Relaxed structures: Fe4Pt4Ni5

One point defect at a time was put into Fe4Pt4Ni5: Fe vacancy; Ni-on-Fe antisite; Pt-on-Fe antisite. The perfect cell has 26 atoms. Its lattice was held, and the atoms relaxed.

Fe4Pt4Ni5 (P-1), spin-polarized, relaxed in r2SCAN:
{"group": "P-1", "cell": {"a": 3.716, "b": 6.919, "c": 6.919, "alpha": 85.87, "beta": 74.42, "gamma": 74.42}, "sites": [["Fe", "2i", 0.139, 0.6393, 0.0827], ["Fe", "2i", 0.2218, 0.9172, 0.6393], ["Ni", "1a", 0, 0, 0], ["Ni", "2i", 0.3189, 0.2255, 0.1366], ["Ni", "2i", 0.4556, 0.8634, 0.2255], ["Pt", "2i", 0.0908, 0.2817, 0.5364], ["Pt", "2i", 0.3728, 0.5364, 0.7182]]}

A neutral Fe vacancy in Fe4Pt4Ni5 (P-1), 26-atom cell, spin-polarized, relaxed in r2SCAN:
25
Lattice="-4.7128 4.7128 -1.8578 4.7128 4.7128 1.8578 0 0 -7.4312" pbc="T T T"
Pt -0.893 5.899 -7.488
Fe -1.308 2.08 -7.427
Ni -3.002 4.294 -7.438
Ni 0.442 1.7 -5.58
Fe 2.63 3.371 -5.617
Pt -1.175 3.858 -5.567
Pt 1.165 5.579 -5.574
Fe -2.612 6.015 -5.576
Ni -0.432 7.706 -5.571
Fe -1.284 2.074 -3.724
Pt 0.885 3.514 -3.707
Ni -3.003 4.343 -3.708
Ni 3.004 5.136 -3.727
Pt -0.891 5.91 -3.657
Fe 1.322 7.363 -3.723
Ni 0.389 1.721 -1.856
Pt -1.219 3.876 -1.865
Ni -4.698 4.724 -1.853
Ni 4.706 4.706 -1.861
Pt 1.188 5.582 -1.86
Ni -0.367 7.728 -1.857
Fe 2.612 3.365 -1.809
Pt 0.867 3.473 -0.003
Ni 2.991 5.112 0.01
Fe 1.304 7.347 0.005

A neutral Fe vacancy in Fe4Pt4Ni5 (P-1), 26-atom cell, spin-polarized, relaxed in PBEsol (doubtful: it relaxed to a cell whose proportions differ from the given one's by over 8%):
25
Lattice="-4.6841 4.6841 -1.8275 4.6841 4.6841 1.8275 0 0 -7.31" pbc="T T T"
Pt -0.875 5.871 -7.365
Fe -1.324 2.069 -7.305
Ni -2.985 4.277 -7.303
Ni 0.415 1.691 -5.479
Fe 2.623 3.35 -5.51
Pt -1.17 3.862 -5.483
Pt 1.152 5.524 -5.492
Fe -2.598 6.005 -5.483
Ni -0.403 7.664 -5.483
Fe -1.304 2.066 -3.663
Pt 0.849 3.5 -3.651
Ni -2.978 4.308 -3.66
Ni 2.978 5.088 -3.666
Fe 1.332 7.307 -3.659
Pt -0.869 5.877 -3.598
Ni 0.378 1.707 -1.835
Fe 2.6 3.335 -1.796
Pt -1.203 3.865 -1.825
Ni -4.664 4.698 -1.822
Ni 4.678 4.683 -1.833
Pt 1.175 5.52 -1.821
Ni -0.355 7.694 -1.826
Pt 0.859 3.434 -0.001
Ni 2.973 5.068 0.009
Fe 1.322 7.303 0.004

A neutral Ni-on-Fe antisite in Fe4Pt4Ni5 (P-1), 26-atom cell, spin-polarized, relaxed in r2SCAN:
26
Lattice="-4.7128 4.7128 -1.8578 4.7128 4.7128 1.8578 0 0 -7.4312" pbc="T T T"
Fe -1.323 2.089 -7.432
Ni -3.006 4.292 -7.43
Pt -0.843 5.9 -7.431
Ni 0.424 1.706 -5.58
Fe 2.612 3.368 -5.614
Pt -1.199 3.856 -5.564
Pt 1.19 5.571 -5.568
Fe -2.63 6.016 -5.574
Ni -0.426 7.712 -5.576
Fe -1.293 2.085 -3.714
Pt 0.872 3.513 -3.715
Ni -3.017 4.305 -3.716
Ni 3.013 5.121 -3.719
Pt -0.839 5.901 -3.718
Fe 1.319 7.355 -3.718
Ni 0.402 1.724 -1.851
Pt -1.227 3.884 -1.868
Ni 4.697 4.702 -1.856
Pt 1.212 5.569 -1.863
Ni -2.566 6.109 -1.86
Ni -0.404 7.698 -1.854
Fe 2.599 3.35 -1.815
Ni 0.009 0.011 0
Pt 0.818 3.53 -0.001
Ni 3.009 5.121 0.002
Fe 1.311 7.333 0.002

A neutral Ni-on-Fe antisite in Fe4Pt4Ni5 (P-1), 26-atom cell, spin-polarized, relaxed in PBEsol (doubtful: it relaxed to a cell whose proportions differ from the given one's by over 8%):
26
Lattice="-4.6841 4.6841 -1.8275 4.6841 4.6841 1.8275 0 0 -7.31" pbc="T T T"
Fe -1.345 2.077 -7.309
Ni -2.991 4.284 -7.301
Pt -0.813 5.863 -7.307
Ni 0.396 1.696 -5.482
Fe 2.593 3.323 -5.52
Pt -1.192 3.859 -5.472
Pt 1.183 5.509 -5.482
Fe -2.608 6.007 -5.483
Ni -0.399 7.671 -5.486
Fe -1.317 2.074 -3.656
Pt 0.843 3.494 -3.653
Ni -2.998 4.293 -3.662
Ni 2.992 5.075 -3.661
Pt -0.81 5.868 -3.658
Fe 1.334 7.303 -3.66
Ni 0.375 1.713 -1.828
Fe 2.584 3.309 -1.788
Pt -1.213 3.878 -1.836
Ni -4.678 4.688 -1.827
Ni 4.672 4.679 -1.828
Pt 1.202 5.512 -1.83
Ni -2.552 6.095 -1.829
Ni -0.376 7.66 -1.823
Pt 0.793 3.504 -0.003
Ni 2.99 5.067 0.004
Fe 1.335 7.288 0.005

A neutral Pt-on-Fe antisite in Fe4Pt4Ni5 (P-1), 26-atom cell, spin-polarized, relaxed in r2SCAN:
26
Lattice="-4.7128 4.7128 -1.8578 4.7128 4.7128 1.8578 0 0 -7.4312" pbc="T T T"
Fe -1.32 2.094 -7.426
Ni -3.007 4.274 -7.413
Pt -0.787 5.906 -7.38
Fe 2.602 3.365 -5.617
Pt -1.207 3.859 -5.552
Ni 4.683 4.697 -5.576
Pt 1.218 5.578 -5.56
Fe -2.626 6.016 -5.572
Ni -0.424 7.723 -5.573
Ni 0.381 1.704 -5.548
Pt -0.779 5.898 -3.762
Fe -1.298 2.081 -3.724
Pt 0.88 3.509 -3.72
Ni -3.027 4.287 -3.731
Ni 3.012 5.11 -3.716
Fe 1.328 7.359 -3.715
Ni -0.015 9.41 -3.712
Ni 0.366 1.727 -1.88
Pt -1.207 3.847 -1.883
Pt 1.227 5.57 -1.872
Pt -2.597 6.124 -1.858
Ni -0.392 7.69 -1.856
Fe 2.599 3.348 -1.815
Pt 0.764 3.619 0
Ni 3.01 5.118 -0.002
Fe 1.328 7.332 0

A neutral Pt-on-Fe antisite in Fe4Pt4Ni5 (P-1), 26-atom cell, spin-polarized, relaxed in PBEsol (doubtful: it relaxed to a cell whose proportions differ from the given one's by over 8%):
26
Lattice="-4.6841 4.6841 -1.8275 4.6841 4.6841 1.8275 0 0 -7.31" pbc="T T T"
Fe -1.342 2.083 -7.303
Ni -2.99 4.265 -7.284
Pt -0.766 5.87 -7.262
Ni 0.358 1.697 -5.455
Fe 2.586 3.326 -5.515
Pt -1.198 3.86 -5.462
Ni 4.647 4.66 -5.483
Pt 1.211 5.515 -5.474
Fe -2.607 6.008 -5.481
Ni -0.396 7.685 -5.482
Fe -1.324 2.072 -3.663
Pt 0.85 3.491 -3.658
Ni -3.005 4.268 -3.678
Ni 2.991 5.07 -3.654
Pt -0.758 5.867 -3.7
Fe 1.342 7.305 -3.66
Ni 0.347 1.714 -1.854
Fe 2.586 3.316 -1.797
Pt -1.186 3.843 -1.849
Ni 4.672 4.675 -1.826
Pt 1.212 5.518 -1.838
Pt -2.584 6.09 -1.828
Ni -0.371 7.653 -1.826
Pt 0.752 3.581 0
Ni 2.991 5.068 -0.003
Fe 1.35 7.288 0.005
